Relaxed structures: TiMoSi2

In TiMoSi2, every Ti atom was replaced by V or Ta. Each began in the structure of TiMoSi2, and the atoms and the lattice relaxed within its symmetry.

TiMoSi2 (Pmm2), relaxed in r2SCAN+rVV10 (our DFT code):
{"group": "Pmm2", "cell": {"a": 3.109, "b": 3.997, "c": 4.633}, "sites": [["Mo", "1c", 0.5, 0, 0.4837], ["Si", "1b", 0, 0.5, 0.6131], ["Si", "1d", 0.5, 0.5, 0.1213], ["Ti", "1a", 0, 0, 0.9849]]}

TiMoSi2 (Pmm2), relaxed in MS1 (VASP):
{"group": "Pmm2", "cell": {"a": 3.088, "b": 4.027, "c": 4.679}, "sites": [["Mo", "1c", 0.5, 0, 0.4806], ["Si", "1b", 0, 0.5, 0.6148], ["Si", "1d", 0.5, 0.5, 0.1266], ["Ti", "1a", 0, 0, 0.981]]}

VMoSi2 (Pmm2), relaxed in LDA (VASP):
{"group": "Pmm2", "cell": {"a": 3.0, "b": 3.742, "c": 4.802}, "sites": [["Mo", "1c", 0.5, 0, 0.4728], ["Si", "1b", 0, 0.5, 0.6376], ["Si", "1d", 0.5, 0.5, 0.1164], ["V", "1a", 0, 0, 0.9762]]}

VMoSi2 (Pmm2), relaxed in r2SCAN+rVV10 (our DFT code):
{"group": "Pmm2", "cell": {"a": 3.074, "b": 3.723, "c": 4.815}, "sites": [["Mo", "1c", 0.5, 0, 0.4754], ["Si", "1b", 0, 0.5, 0.6365], ["Si", "1d", 0.5, 0.5, 0.1114], ["V", "1a", 0, 0, 0.9797]]}

VMoSi2 (Pmm2), relaxed in MS1 (VASP):
{"group": "Pmm2", "cell": {"a": 3.065, "b": 3.782, "c": 4.773}, "sites": [["Mo", "1c", 0.5, 0, 0.4762], ["Si", "1b", 0, 0.5, 0.6324], ["Si", "1d", 0.5, 0.5, 0.1141], ["V", "1a", 0, 0, 0.9803]]}

TaMoSi2 (Pmm2), relaxed in LDA (VASP):
{"group": "Pmm2", "cell": {"a": 2.974, "b": 3.819, "c": 5.227}, "sites": [["Mo", "1c", 0.5, 0, 0.4683], ["Si", "1b", 0, 0.5, 0.6215], ["Si", "1d", 0.5, 0.5, 0.1498], ["Ta", "1a", 0, 0, 0.9634]]}

TaMoSi2 (Pmm2), relaxed in r2SCAN+rVV10 (our DFT code):
{"group": "Pmm2", "cell": {"a": 2.994, "b": 3.804, "c": 5.324}, "sites": [["Mo", "1c", 0.5, 0, 0.4677], ["Si", "1b", 0, 0.5, 0.6222], ["Si", "1d", 0.5, 0.5, 0.1506], ["Ta", "1a", 0, 0, 0.9625]]}

TaMoSi2 (Pmm2), relaxed in MS1 (VASP):
{"group": "Pmm2", "cell": {"a": 2.996, "b": 3.876, "c": 5.19}, "sites": [["Mo", "1c", 0.5, 0, 0.4695], ["Si", "1b", 0, 0.5, 0.6207], ["Si", "1d", 0.5, 0.5, 0.1484], ["Ta", "1a", 0, 0, 0.9645]]}

VMoSi2 (Pmm2), held on the lattice of TiMoSi2, relaxed in LDA (VASP):
{"group": "Pmm2", "cell": {"a": 3.063, "b": 3.972, "c": 4.625}, "sites": [["Mo", "1c", 0.5, 0, 0.4758], ["Si", "1b", 0, 0.5, 0.631], ["Si", "1d", 0.5, 0.5, 0.1174], ["V", "1a", 0, 0, 0.9787]]}

VMoSi2 (Pmm2), held on the lattice of TiMoSi2, relaxed in r2SCAN+rVV10 (our DFT code):
{"group": "Pmm2", "cell": {"a": 3.102, "b": 4.0, "c": 4.641}, "sites": [["Mo", "1c", 0.5, 0, 0.477], ["Si", "1b", 0, 0.5, 0.6292], ["Si", "1d", 0.5, 0.5, 0.1168], ["V", "1a", 0, 0, 0.9801]]}

VMoSi2 (Pmm2), held on the lattice of TiMoSi2, relaxed in MS1 (VASP):
{"group": "Pmm2", "cell": {"a": 3.089, "b": 4.026, "c": 4.678}, "sites": [["Mo", "1c", 0.5, 0, 0.476], ["Si", "1b", 0, 0.5, 0.6285], ["Si", "1d", 0.5, 0.5, 0.1209], ["V", "1a", 0, 0, 0.9776]]}
